Relaxed structures: ZrMoTe4

The amount of Ta in ZrMoTe4 was varied, by putting it in place of one Zr atom in cells of 48 and 24 atoms. In each cell the atoms and the lattice relaxed.

Ta substituting for Zr in ZrMoTe4 (P21/m), 12.5% Ta, relaxed in rVV10:
48
Lattice="6.5878 7.4494 -0.2826 6.5878 -7.4494 -0.2826 -4.9982 0 -13.7819" pbc="T T T"
Zr 3.24 -2.809 -14.091
Zr 3.234 0.931 -14.088
Zr 3.24 4.671 -14.091
Ta -3.35 0.931 -13.818
Te 5.54 -2.79 -12.327
Te 5.545 0.931 -12.328
Te 2.207 -4.702 -12.175
Te 2.207 6.564 -12.175
Te 2.166 -0.937 -12.136
Te -1.116 0.931 -12.086
Te 2.166 2.8 -12.136
Te -1.048 -2.797 -12.045
Te 4.558 -4.655 -9.203
Te 4.557 -0.929 -9.207
Te 4.557 2.791 -9.207
Te -2.03 -0.932 -8.921
Te 7.815 0.931 -8.772
Te 1.226 -2.797 -8.485
Te 1.221 0.931 -8.495
Te 1.226 4.659 -8.485
Mo 5.269 -2.787 -7.316
Mo 9.496 -0.921 -7.306
Mo 5.268 0.931 -7.316
Mo 5.269 4.649 -7.316
Mo 2.908 -4.666 -7.024
Mo 2.904 -0.924 -7.03
Mo -1.319 0.931 -7.034
Mo 2.904 2.787 -7.03
Te 6.95 -4.657 -5.857
Te 6.95 -0.929 -5.854
Te 6.95 2.791 -5.854
Te 0.362 -0.93 -5.574
Te 10.215 0.931 -5.412
Te 3.612 -2.79 -5.141
Te 3.613 0.931 -5.137
Te 3.612 4.653 -5.141
Te 9.238 -0.934 -2.297
Te 9.238 2.796 -2.297
Te 6.053 -6.518 -2.183
Te 6.003 -2.793 -2.215
Te 5.994 0.931 -2.212
Te 6.003 4.655 -2.215
Te 2.618 -0.894 -1.991
Te 2.618 2.757 -1.991
Zr 11.543 -0.927 -0.541
Zr 4.955 -4.661 -0.259
Zr 4.934 -0.93 -0.258
Zr 4.934 2.793 -0.258

Ta substituting for Zr in ZrMoTe4 (P21/m), 25% Ta, relaxed in rVV10:
24
Lattice="0 -7.4371 0 6.5623 3.7186 -0.2808 -1.5797 3.7186 14.0623" pbc="T T T"
Zr 1.646 -2.789 -0.031
Ta 1.644 0.93 -0.034
Te 3.936 -2.789 1.74
Te 3.882 0.93 1.701
Te 0.61 -4.684 1.89
Te 0.61 -0.894 1.89
Te 2.956 -0.925 4.861
Te 2.956 2.785 4.861
Te -0.361 -2.789 5.572
Te -0.365 0.93 5.572
Mo 3.664 -2.789 6.75
Mo 3.669 0.93 6.757
Mo 1.308 -0.919 7.039
Mo 1.308 2.778 7.039
Te 5.338 -0.932 8.217
Te 5.338 2.791 8.217
Te 2.011 -2.789 8.924
Te 2.022 0.93 8.94
Te 4.4 4.648 11.842
Te 4.443 0.93 11.878
Te 1.037 -0.961 12.072
Te 1.037 2.821 12.072
Zr 3.35 -0.929 13.804
Zr 3.35 2.789 13.804
